MnGeS3 (Cmcm)

This crystal was modelled from MnGeO3 (Cmcm) by replacing O by S.

VASP relaxed the cell in PBEsol, with PBE PAW potentials (S, Mn_pv, Ge_d), a 520 eV cutoff, Gaussian smearing of 0.1 eV. That geometry also served for the hybrid HSE06 (VASP).

Computing times, on virtual CPUs of a shared Intel Xeon server
Method | k-points | One run
PBEsol (VASP) | 10×10×4 | not given
r2SCAN (GPAW) | 10×10×4 | 22 min on 8 CPUs
HSE06 (VASP) | 6×6×2 | not given
PBEsol+DMFT (w2dynamics) | 12×12×4 | not given
One run is the wall time to compute the 10-atom cell from scratch, at fixed geometry with those k-points, plus any analysis of its bands, orbitals and charges, which differs between methods. DMFT's k-points and times are for primitive cells, which can have fewer atoms, and one run covers its bands and all the iterations of its loop.

A machine-learned potential finds that this structure, once disturbed, distorts and gains at least 103 meV per atom. The formation energy's elemental references include antiferromagnetic fcc Mn and the S8 molecule. The anisotropy is the energy with the spins across an axis, as a mean over such directions, less that with them along it. Here that axis is the orthorhombic axis of 11.15 Å. It is the spin-orbit part alone, with no dipolar or shape energy, for a perfectly ordered crystal at 0 K, from the magnetic force theorem on a finer k-mesh than the one listed (in the first method, 21×21×7). In tests on 17 metals, PBEsol gave the measured sign for 16, but came within a factor of two for only 10. A semiconductor whose gap it closes can get the wrong sign, as MnTe did. The spins were started parallel, and another order may lie lower.

The crystal is orthorhombic (Cmcm). Its primitive cell in extended XYZ format, in Å:
10
Lattice="1.6151 -5.5743 0 1.6151 5.5743 0 0 0 9.4226" pbc="T T T"
S 1.615 4.286 2.356
S 1.615 -4.286 7.067
S 1.615 -1.633 5.523
S 1.615 1.633 3.9
S 1.615 1.633 0.811
S 1.615 -1.633 8.611
Mn 1.615 -2.967 2.356
Mn 1.615 2.967 7.067
Ge 0 0 0
Ge 0 0 4.711

Property | PBEsol | HSE06
Formation energy (eV/atom) | −0.256 | n/a
Spin moment per atom (μB) | 0.63 | 0.81
Volume per atom (Å³) | 16.97 | n/a
Magnetocrystalline anisotropy (positive for an easy axis), in meV/atom | −0.007 | n/a

It has no band gap in PBEsol, and the states at the Fermi level are mainly Mn d and S p. Dynamical mean-field theory (PBEsol+DMFT in w2dynamics; U = 6.8 eV and J = 0.76 eV on Mn d; a static U of 3 eV on S p) describes the paramagnet at 600 K. Such results depend on U and J, and some true Mott insulators stay metals. The paramagnet is a bad metal, in which d electrons of Mn scatter too strongly to form quasiparticles, so it has no mass enhancement. It has unscreened d moments of up to 4.0 μB.